Relaxed structures: HfS3

The amount of I in strained HfS3 was varied, by putting it in place of one S atom (site 1 of 3) in cells of 32, 16 and 8 atoms. In each cell the atoms and the lattice normal to the strained plane relaxed.

I substituting for S (site 1 of 3) in HfS3 (P21/m), under +1.5% of biaxial strain in the (001) plane, 4.17% I, spin-polarized, relaxed in PBE+D3(BJ) (VASP):
32
Lattice="5.1208 7.2524 -0.0347 5.1208 -7.2524 -0.0347 -3.9469 0 -8.8003" pbc="T T T"
I 0.661 2.72 -7.623
S 5.416 -0.907 -7.367
S 3.42 2.72 -7.367
S -1.786 -0.937 -7.286
S 0.296 -0.906 -7.332
S 3.335 -0.876 -7.321
S 0.574 -4.533 -7.232
S 3.1 -4.533 -7.177
Hf 4.362 -2.694 -5.8
Hf -0.759 0.88 -5.765
Hf 4.445 0.94 -5.828
Hf 4.445 4.5 -5.828
S 1.849 -2.691 -4.872
S 1.849 0.911 -4.906
S 6.97 0.878 -4.907
S 1.849 4.529 -4.906
S 4.43 -4.533 -3.974
S 4.41 -0.898 -3.967
S 4.429 2.72 -3.952
S -0.711 -0.915 -3.933
Hf 1.872 -4.533 -3.058
Hf 1.86 -0.886 -3.052
Hf 6.981 -0.927 -3.087
Hf 1.861 2.72 -3.063
S 8.051 0.901 -1.575
S 2.93 -2.714 -1.541
S 5.958 -2.732 -1.526
S 0.838 0.919 -1.492
S 2.923 0.913 -1.539
S 5.966 0.896 -1.55
S 2.923 4.527 -1.539
S 5.966 4.544 -1.55

I substituting for S (site 1 of 3) in HfS3 (P21/m), under +1.5% of biaxial strain in the (001) plane, 16.7% I, relaxed in PBE+D3(BJ) (VASP):
8
Lattice="0 -3.6262 0 -5.1209 0 0.1062 1.296 0 -8.9612" pbc="T T T"
I 0.741 -0.907 -7.597
S -1.822 -0.907 -7.299
Hf -0.722 -2.72 -5.796
S -3.25 -2.72 -4.825
S -0.669 -0.907 -3.963
Hf -3.215 -0.907 -3.005
S -2.138 -2.72 -1.493
S -4.225 -2.72 -1.441
